MnFe2Pt4Co5 (Pmmm)

MnFe2Pt4Co5 was derived from MnFe2Pt4Ni5 (Pmmm; itself made from Ni3Fe by substitution) by replacing Ni by Co.

Method
We optimised the atoms and lattice with plane-wave PBEsol in VASP, keeping the symmetry. We then ran all-electron LDA (FLEUR) on the result. For comparison we relaxed it with the machine-learned potential SevenNet-l3i5.

Computing times, on virtual CPUs of a shared Intel Xeon server
Method | k-points | One run
PBEsol (VASP) | 8×8×3 | not given
LDA (FLEUR) | 8×8×3 | 21 min on 8 CPUs
SevenNet-l3i5 | n/a | 1.4 s on 1 CPU
One run is the wall time to compute the 12-atom cell from scratch, at fixed geometry with those k-points, plus any analysis of its bands, orbitals and charges, which differs between methods.

The formation energy's elemental references include antiferromagnetic fcc Mn. The density of states is a broadened average over interpolated bands, and can be 20% or more from the value at the Fermi level itself. The spins were started parallel, and another order may lie lower.

Structure
The crystal is orthorhombic (Pmmm). Its primitive cell in extended XYZ format, in Å:
12
Lattice="3.6526 0 0 0 0 -3.6954 0 11.0002 0" pbc="T T T"
Mn 0 0 0
Fe 0 7.468 0
Fe 0 3.532 0
Co 0 9.184 -1.848
Co 1.826 9.178 0
Co 0 1.816 -1.848
Co 1.826 1.822 0
Co 0 5.5 -1.848
Pt 1.826 7.415 -1.848
Pt 1.826 0 -1.848
Pt 1.826 3.585 -1.848
Pt 1.826 5.5 0

Properties
Property | PBEsol | SevenNet-l3i5 | LDA
Formation energy (eV/atom) | −0.097 | −0.150 | n/a
Spin moment per atom (μB) | 1.48 | n/a | 1.33
Volume per atom (Å³) | 12.37 | 12.67 | n/a
Bulk modulus (GPa) | n/a | 212 | n/a
Density of states within 0.4 eV of E_F (states/eV per atom) | 1.20 | n/a | 1.35

It has no band gap in PBEsol.

Stability
At 0 K, SevenNet-l3i5 finds it unstable, with imaginary vibration at the zone centre (down to 56i cm⁻¹).